Crystal record: MgHfTiO5 (Cmc21)

MgHfTiO5 was modelled from MgTi2O5 (Cmcm) by replacing 50% of the Ti by Hf in an ordered pattern.

How was it computed?
The geometry is from r2SCAN (VASP, 520 eV cutoff) under symmetry constraints. Single-point runs followed with the hybrid HSE06 (VASP). Values from PBEsol (VASP) follow a separate relaxation.

Computing times, on virtual CPUs of a shared Intel Xeon server
Method | k-points | One run
r2SCAN (VASP) | 7×7×3 | not given
r2SCAN (GPAW) | 7×7×3 | 19 min on 8 CPUs
PBEsol (VASP) | 7×7×3 | not given
r2SCAN-L (VASP) | 7×7×3 | not given
LAK (VASP) | 7×7×3 | not given
HSE06 (VASP) | 4×4×2 | not given
HSE06+BSE (VASP) | 7×7×2 | not given
One run is the wall time to compute the 16-atom cell from scratch, at fixed geometry with those k-points, plus any analysis of its bands, orbitals and charges, which differs between methods. The time of a method with +BSE in its name includes its semilocal bands and screening, but not the run whose gap it borrows.

What does the calculation predict?
Band gap (eV): r2SCAN gives 3.70, HSE06 gives 4.93, PBEsol gives 3.25
Formation energy (eV/atom): r2SCAN gives −3.484, PBEsol gives −3.259
Volume per atom (Å³): r2SCAN gives 12.23, PBEsol gives 12.19
Harmonic-mean hole mass (m_e): r2SCAN gives 1.09, PBEsol gives 1.05

In r2SCAN the gap is indirect; the valence edge is mainly O p; the conduction edge is mainly Ti d. Excitons were added by the Bethe-Salpeter equation (HSE06+BSE, in VASP), on PBEsol bands moved rigidly to the gap of HSE06. In tests, such excitons' binding energies lay up to 35% above those of published calculations. The ions are held still. In a polar crystal their screening weakens the real binding, at times severalfold if it is well under 1 eV. The equation's k-mesh and limited bands can put its refractive index 5% off, or 10% near the absorption edge. HSE06's gap is often 1 to 3 eV too narrow in a wide-gap crystal, and about 1 eV in a thin film, which puts the excitons too low by as much, and an index up to 15% too high. In HSE06+BSE, the lowest direct exciton's binding energy is 1.06 eV, the lowest bright exciton's energy is 3.97 eV and the mean refractive index at 589 nm is 2.11. The binding energy counts from the smallest direct gap, and that exciton is dark or weak.

What is known of its stability?
At 0 K, the machine-learned potential SevenNet-0 finds no imaginary vibration in a supercell of 64 atoms. Its r2SCAN energy of mixing from MgTi2O5 and MgHf2O5 in the Cmcm structure is +11 meV/atom.

Where are the atoms?
data_MgHfTiO5
_symmetry_space_group_name_H-M 'Cmc21'
_symmetry_Int_Tables_number 36
_cell_length_a 3.862
_cell_length_b 9.996
_cell_length_c 10.141
_cell_angle_alpha 90
_cell_angle_beta 90
_cell_angle_gamma 90
loop_
_atom_site_label
_atom_site_fract_x
_atom_site_fract_y
_atom_site_fract_z
O1 0 0.2246 0.245
O2 0 0.0581 0.8905
O3 0 0.0376 0.6173
O4 0 0.6894 0.4367
O5 0 0.6905 0.0663
Mg1 0 0.1918 0.7464
Hf1 0 0.1344 0.4314
Ti1 0 0.1364 0.0663

Hf has 6 O at 1.97 to 2.22 Å; Mg has 6 O at 1.98 to 2.27 Å; Ti has 6 O at 1.81 to 2.18 Å.